Relaxed structures: Sb4Se3Te3

A uniaxial stress strained Sb4Se3Te3 along [100]. Positive strain is tensile. Indices refer to the conventional cell of the ordered crystal (Pm). The atoms and the rest of the lattice relaxed, so that the only stress is the imposed one.

Sb4Se3Te3 (Pm), relaxed in LDA (CP2K):
{"group": "Pm", "cell": {"a": 11.524, "b": 4.097, "c": 12.442, "beta": 90.26}, "sites": [["Sb", "1a", 0.1463, 0, 0.4646], ["Sb", "1a", 0.3472, 0, 0.9824], ["Sb", "1a", 0.5245, 0, 0.6504], ["Sb", "1a", 0.9787, 0, 0.1387], ["Sb", "1b", 0.0461, 0.5, 0.8602], ["Sb", "1b", 0.4524, 0.5, 0.3576], ["Sb", "1b", 0.6939, 0.5, 0.0221], ["Sb", "1b", 0.8137, 0.5, 0.5159], ["Se", "1a", 0.617, 0, 0.4585], ["Se", "1a", 0.8788, 0, 0.9493], ["Se", "1b", 0.0293, 0.5, 0.3678], ["Se", "1b", 0.144, 0.5, 0.0501], ["Se", "1b", 0.458, 0.5, 0.8827], ["Se", "1b", 0.8265, 0.5, 0.1989], ["Te", "1a", 0.2092, 0, 0.7828], ["Te", "1a", 0.2936, 0, 0.2699], ["Te", "1a", 0.5682, 0, 0.1378], ["Te", "1a", 0.9436, 0, 0.6305], ["Te", "1b", 0.3365, 0.5, 0.5585], ["Te", "1b", 0.6927, 0.5, 0.7212]]}

Sb4Se3Te3 (Pm), -1% uniaxial strain along [100], relaxed in PBE+D3(BJ) (VASP):
{"group": "Pm", "cell": {"a": 11.547, "b": 4.113, "c": 12.283, "beta": 90.15}, "sites": [["Sb", "1a", 0.1503, 0, 0.4706], ["Sb", "1a", 0.3444, 0, 0.9848], ["Sb", "1a", 0.5279, 0, 0.6533], ["Sb", "1a", 0.9751, 0, 0.1432], ["Sb", "1b", 0.0446, 0.5, 0.8568], ["Sb", "1b", 0.4541, 0.5, 0.3529], ["Sb", "1b", 0.6919, 0.5, 0.019], ["Sb", "1b", 0.8154, 0.5, 0.5105], ["Se", "1a", 0.6191, 0, 0.4563], ["Se", "1a", 0.8769, 0, 0.9487], ["Se", "1b", 0.0356, 0.5, 0.3685], ["Se", "1b", 0.1412, 0.5, 0.0514], ["Se", "1b", 0.455, 0.5, 0.8818], ["Se", "1b", 0.8206, 0.5, 0.2026], ["Te", "1a", 0.209, 0, 0.7796], ["Te", "1a", 0.2919, 0, 0.2686], ["Te", "1a", 0.5666, 0, 0.1382], ["Te", "1a", 0.9417, 0, 0.6313], ["Te", "1b", 0.3409, 0.5, 0.5595], ["Te", "1b", 0.6976, 0.5, 0.7224]]}

Sb4Se3Te3 (Pm), -1% uniaxial strain along [100], relaxed in LDA (CP2K):
{"group": "Pm", "cell": {"a": 11.41, "b": 4.105, "c": 12.538, "beta": 90.27}, "sites": [["Sb", "1a", 0.1456, 0, 0.4634], ["Sb", "1a", 0.3469, 0, 0.9825], ["Sb", "1a", 0.5238, 0, 0.6506], ["Sb", "1a", 0.979, 0, 0.1379], ["Sb", "1b", 0.0463, 0.5, 0.8605], ["Sb", "1b", 0.4525, 0.5, 0.3586], ["Sb", "1b", 0.6927, 0.5, 0.0214], ["Sb", "1b", 0.8141, 0.5, 0.5171], ["Se", "1a", 0.6175, 0, 0.4602], ["Se", "1a", 0.8785, 0, 0.9497], ["Se", "1b", 0.0273, 0.5, 0.3676], ["Se", "1b", 0.1458, 0.5, 0.0488], ["Se", "1b", 0.4588, 0.5, 0.8832], ["Se", "1b", 0.8263, 0.5, 0.1974], ["Te", "1a", 0.2104, 0, 0.7833], ["Te", "1a", 0.2935, 0, 0.2699], ["Te", "1a", 0.5681, 0, 0.138], ["Te", "1a", 0.9453, 0, 0.6309], ["Te", "1b", 0.3347, 0.5, 0.5577], ["Te", "1b", 0.693, 0.5, 0.7214]]}

Sb4Se3Te3 (Pm), -2% uniaxial strain along [100], relaxed in PBE+D3(BJ) (VASP):
{"group": "Pm", "cell": {"a": 11.431, "b": 4.122, "c": 12.365, "beta": 90.14}, "sites": [["Sb", "1a", 0.15, 0, 0.4694], ["Sb", "1a", 0.3439, 0, 0.985], ["Sb", "1a", 0.5273, 0, 0.6537], ["Sb", "1a", 0.9752, 0, 0.1427], ["Sb", "1b", 0.0447, 0.5, 0.8571], ["Sb", "1b", 0.4543, 0.5, 0.3535], ["Sb", "1b", 0.6906, 0.5, 0.0181], ["Sb", "1b", 0.8159, 0.5, 0.5114], ["Se", "1a", 0.6194, 0, 0.4577], ["Se", "1a", 0.8767, 0, 0.9491], ["Se", "1b", 0.0341, 0.5, 0.3682], ["Se", "1b", 0.1427, 0.5, 0.0503], ["Se", "1b", 0.4556, 0.5, 0.8823], ["Se", "1b", 0.8202, 0.5, 0.2014], ["Te", "1a", 0.2103, 0, 0.7801], ["Te", "1a", 0.2918, 0, 0.2683], ["Te", "1a", 0.5667, 0, 0.1384], ["Te", "1a", 0.943, 0, 0.6318], ["Te", "1b", 0.3396, 0.5, 0.5588], ["Te", "1b", 0.698, 0.5, 0.7226]]}

Sb4Se3Te3 (Pm), -2% uniaxial strain along [100], relaxed in LDA (CP2K):
{"group": "Pm", "cell": {"a": 11.295, "b": 4.111, "c": 12.657, "beta": 90.29}, "sites": [["Sb", "1a", 0.1446, 0, 0.4619], ["Sb", "1a", 0.3467, 0, 0.9821], ["Sb", "1a", 0.5229, 0, 0.6507], ["Sb", "1a", 0.9796, 0, 0.1369], ["Sb", "1b", 0.0463, 0.5, 0.8609], ["Sb", "1b", 0.4524, 0.5, 0.3599], ["Sb", "1b", 0.6917, 0.5, 0.021], ["Sb", "1b", 0.8144, 0.5, 0.5187], ["Se", "1a", 0.618, 0, 0.462], ["Se", "1a", 0.8783, 0, 0.9503], ["Se", "1b", 0.0249, 0.5, 0.3675], ["Se", "1b", 0.1477, 0.5, 0.0472], ["Se", "1b", 0.4599, 0.5, 0.8836], ["Se", "1b", 0.8265, 0.5, 0.1959], ["Te", "1a", 0.2115, 0, 0.7838], ["Te", "1a", 0.2935, 0, 0.2701], ["Te", "1a", 0.5678, 0, 0.1379], ["Te", "1a", 0.9474, 0, 0.6311], ["Te", "1b", 0.3327, 0.5, 0.557], ["Te", "1b", 0.6931, 0.5, 0.7217]]}

Sb4Se3Te3 (Pm), -3% uniaxial strain along [100], relaxed in PBE+D3(BJ) (VASP):
{"group": "Pm", "cell": {"a": 11.314, "b": 4.132, "c": 12.453, "beta": 90.14}, "sites": [["Sb", "1a", 0.1496, 0, 0.4681], ["Sb", "1a", 0.3434, 0, 0.9851], ["Sb", "1a", 0.5267, 0, 0.6541], ["Sb", "1a", 0.9753, 0, 0.1421], ["Sb", "1b", 0.0446, 0.5, 0.8574], ["Sb", "1b", 0.4546, 0.5, 0.3543], ["Sb", "1b", 0.6895, 0.5, 0.0174], ["Sb", "1b", 0.8163, 0.5, 0.5125], ["Se", "1a", 0.6198, 0, 0.4591], ["Se", "1a", 0.8765, 0, 0.9496], ["Se", "1b", 0.0326, 0.5, 0.3678], ["Se", "1b", 0.1441, 0.5, 0.0492], ["Se", "1b", 0.4562, 0.5, 0.8827], ["Se", "1b", 0.8199, 0.5, 0.2002], ["Te", "1a", 0.2114, 0, 0.7806], ["Te", "1a", 0.2917, 0, 0.2682], ["Te", "1a", 0.5667, 0, 0.1386], ["Te", "1a", 0.9445, 0, 0.6321], ["Te", "1b", 0.3382, 0.5, 0.5582], ["Te", "1b", 0.6983, 0.5, 0.7229]]}

Sb4Se3Te3 (Pm), -3% uniaxial strain along [100], relaxed in LDA (CP2K):
{"group": "Pm", "cell": {"a": 11.18, "b": 4.117, "c": 12.783, "beta": 90.32}, "sites": [["Sb", "1a", 0.1435, 0, 0.4606], ["Sb", "1a", 0.3468, 0, 0.9815], ["Sb", "1a", 0.5221, 0, 0.6507], ["Sb", "1a", 0.9804, 0, 0.1358], ["Sb", "1b", 0.0462, 0.5, 0.8612], ["Sb", "1b", 0.4523, 0.5, 0.3612], ["Sb", "1b", 0.6908, 0.5, 0.0207], ["Sb", "1b", 0.8147, 0.5, 0.5204], ["Se", "1a", 0.6185, 0, 0.4638], ["Se", "1a", 0.878, 0, 0.9509], ["Se", "1b", 0.0223, 0.5, 0.3675], ["Se", "1b", 0.1495, 0.5, 0.0456], ["Se", "1b", 0.4611, 0.5, 0.8838], ["Se", "1b", 0.8268, 0.5, 0.1944], ["Te", "1a", 0.2126, 0, 0.7843], ["Te", "1a", 0.2935, 0, 0.2705], ["Te", "1a", 0.5675, 0, 0.1378], ["Te", "1a", 0.9495, 0, 0.6314], ["Te", "1b", 0.3307, 0.5, 0.5563], ["Te", "1b", 0.6932, 0.5, 0.7218]]}

Sb4Se3Te3 (Pm), -3% uniaxial strain along [100], other dimensions held, relaxed in PBE+D3(BJ) (VASP):
{"group": "Pm", "cell": {"a": 11.314, "b": 4.105, "c": 12.214, "beta": 90.15}, "sites": [["Sb", "1a", 0.1515, 0, 0.4725], ["Sb", "1a", 0.3426, 0, 0.9872], ["Sb", "1a", 0.5286, 0, 0.6566], ["Sb", "1a", 0.9742, 0, 0.1459], ["Sb", "1b", 0.0435, 0.5, 0.8552], ["Sb", "1b", 0.4554, 0.5, 0.3511], ["Sb", "1b", 0.6894, 0.5, 0.0152], ["Sb", "1b", 0.8166, 0.5, 0.5068], ["Se", "1a", 0.6199, 0, 0.4566], ["Se", "1a", 0.8759, 0, 0.9488], ["Se", "1b", 0.0356, 0.5, 0.3675], ["Se", "1b", 0.1426, 0.5, 0.0513], ["Se", "1b", 0.4551, 0.5, 0.8815], ["Se", "1b", 0.8173, 0.5, 0.2035], ["Te", "1a", 0.211, 0, 0.7783], ["Te", "1a", 0.29, 0, 0.2671], ["Te", "1a", 0.5669, 0, 0.1394], ["Te", "1a", 0.9418, 0, 0.6321], ["Te", "1b", 0.3408, 0.5, 0.5598], ["Te", "1b", 0.7012, 0.5, 0.7236]]}

Sb4Se3Te3 (Pm), -3% uniaxial strain along [100], other dimensions held, relaxed in LDA (CP2K):
{"group": "Pm", "cell": {"a": 11.18, "b": 4.098, "c": 12.438, "beta": 90.26}, "sites": [["Sb", "1a", 0.1469, 0, 0.4652], ["Sb", "1a", 0.3452, 0, 0.9849], ["Sb", "1a", 0.5249, 0, 0.6534], ["Sb", "1a", 0.9777, 0, 0.1407], ["Sb", "1b", 0.045, 0.5, 0.8591], ["Sb", "1b", 0.4539, 0.5, 0.3566], ["Sb", "1b", 0.6904, 0.5, 0.018], ["Sb", "1b", 0.8155, 0.5, 0.5135], ["Se", "1a", 0.6189, 0, 0.4597], ["Se", "1a", 0.8769, 0, 0.9495], ["Se", "1b", 0.0277, 0.5, 0.3664], ["Se", "1b", 0.1469, 0.5, 0.0492], ["Se", "1b", 0.4585, 0.5, 0.8826], ["Se", "1b", 0.8226, 0.5, 0.1988], ["Te", "1a", 0.2121, 0, 0.782], ["Te", "1a", 0.2917, 0, 0.268], ["Te", "1a", 0.5683, 0, 0.1395], ["Te", "1a", 0.9457, 0, 0.6318], ["Te", "1b", 0.3344, 0.5, 0.5583], ["Te", "1b", 0.6969, 0.5, 0.7229]]}
